Orthorhombic HfIn2N3 from first principles

HfIn2N3 was derived from HfN (Fm-3m) by replacing 66.7% of the Hf by In in an ordered pattern.

Method
Structure relaxed by PBEsol in the program VASP. Relaxed separately: the machine-learned potential PET-OMat-S.

Computing times, on virtual CPUs of a shared server
Method | k-points | One run
PBEsol (VASP) | 12×12×12 | 4.7 min on 1 CPU
PET-OMat-S | n/a | under 1 s on 1 CPU
One run is the wall time to compute the 6-atom cell from scratch, at fixed geometry with those k-points, plus any analysis of its bands, orbitals and charges, which differs between methods.

A machine-learned potential finds that this structure, once disturbed, distorts and gains at least 97 meV per atom. The plasma energy is the unscreened one, from the bands' slopes on the Fermi surface, which was sampled on a fine grid of its own, and not on the k-mesh. It is not the plasmon's energy, which is shifted by transitions between bands. Among metals that have been measured, Drude fits to optical data mostly come within 10% of such values for simple and noble metals. They are up to about 40% lower for transition metals and their compounds, and lower still for strongly correlated ones. The mean over directions is a root mean square. Spin-orbit coupling can matter with Hf: in tests on metals with 5d elements, it lowered the plasma energy by 5% typically and 17% at most. The product ρλ of resistivity and mean free path follows from the Fermi surface alone, which was sampled on a fine grid of its own, and not on the k-mesh. It assumes one mean free path λ for all electrons, and gives neither ρ nor λ by itself. The smaller it is, the less resistivity a thin film's or wire's surfaces add. As a guide to real films it is rough: among metals that have been measured, fits to resistivity against thickness match it for some, and are larger for most, at times tenfold. The mean over directions is a harmonic one. Spin-orbit coupling can matter with Hf: in tests on W and Pt, it raised ρλ by 10 to 25%.

Structure
data_HfIn2N3
_symmetry_space_group_name_H-M 'Immm'
_symmetry_Int_Tables_number 71
_cell_length_a 3.301
_cell_length_b 4.608
_cell_length_c 10.234
_cell_angle_alpha 90
_cell_angle_beta 90
_cell_angle_gamma 90
loop_
_atom_site_label
_atom_site_fract_x
_atom_site_fract_y
_atom_site_fract_z
N1 0 0.5 0.1463
N2 0.5 0 0
In1 0 0 0.1659
Hf1 0 0 0.5

Properties
Method | Formation energy (eV/atom) | Volume per atom (Å³) | Drude plasma energy (mean over directions), in eV | Resistivity times mean free path, ρλ (mean over directions), in 10⁻¹⁶ Ω m²
PBEsol | −0.383 | 12.97 | 3.64 | 18.2
PET-OMat-S | −0.286 | 13.46 | n/a | n/a

It has no band gap in PBEsol, and the states at the Fermi level are mainly In s and Hf d. In GPAW, PBEsol gives a formation energy of −0.335 eV/atom.

Stability
At 0 K, PET-OMat-S finds it unstable, with imaginary vibration at the zone centre (down to 204i cm⁻¹).